Relaxed structures: Pd2HgCoO4

Films of Pd2HgCoO4 with (100) faces were cut to different thicknesses. Each has the bulk's composition, and bare surfaces. Indices refer to the conventional cell of the ordered crystal (C2/m). The in-plane lattice was held at the bulk's, and all atoms relaxed.

The (100) surface of Pd2HgCoO4 (C2/m), 5.9 Å film, relaxed in LDA (Quantum ESPRESSO):
8
Lattice="2.7987 0 0 0 5.9447 0 0 0 18.7422" pbc="T T F"
Pd 1.399 5.722 6.576
O 0 5.284 7.857
O 1.399 1.397 8.699
Co 0 0.35 9.371
Hg 1.399 3.322 9.371
O 1.399 5.247 10.043
O 0 1.36 10.885
Pd 1.399 0.922 12.167

The (100) surface of Pd2HgCoO4 (C2/m), 11.8 Å film, relaxed in LDA (Quantum ESPRESSO):
16
Lattice="2.7987 0 0 0 5.9447 0 0 0 24.6349" pbc="T T F"
Pd 1.399 5.801 6.635
O 0 5.594 7.983
O 1.399 1.763 8.586
Co 0 0.835 9.375
Hg 1.399 3.716 9.367
O 1.399 5.721 10.126
O 0 2.042 10.698
Pd 1.399 5.368 12.099
Pd 0 1.626 12.536
O 1.399 4.952 13.937
O 0 1.272 14.509
Co 1.399 0.214 15.26
Hg 0 3.278 15.268
O 0 5.231 16.049
O 1.399 1.4 16.652
Pd 0 1.193 18

The (100) surface of Pd2HgCoO4 (C2/m), 17.7 Å film, relaxed in LDA (Quantum ESPRESSO):
24
Lattice="2.7987 0 0 0 5.9447 0 0 0 30.5277" pbc="T T F"
Pd 1.399 5.926 6.815
O 0 5.054 8.084
O 1.399 1.281 8.452
Hg 1.399 3.419 9.299
Co 0 0.467 9.383
O 1.399 5.519 10.247
O 0 1.9 10.499
Pd 1.399 5.391 12.218
Pd 0 1.693 12.397
O 1.399 5.23 14.129
O 0 1.563 14.357
Co 1.399 0.699 15.264
Hg 0 3.672 15.264
O 0 5.781 16.171
O 1.399 2.114 16.398
Pd 0 5.651 18.13
Pd 1.399 1.952 18.31
O 0 5.444 20.028
O 1.399 1.824 20.281
Co 0 0.932 21.144
Hg 1.399 3.925 21.228
O 1.399 0.118 22.076
O 0 2.29 22.443
Pd 1.399 1.418 23.713
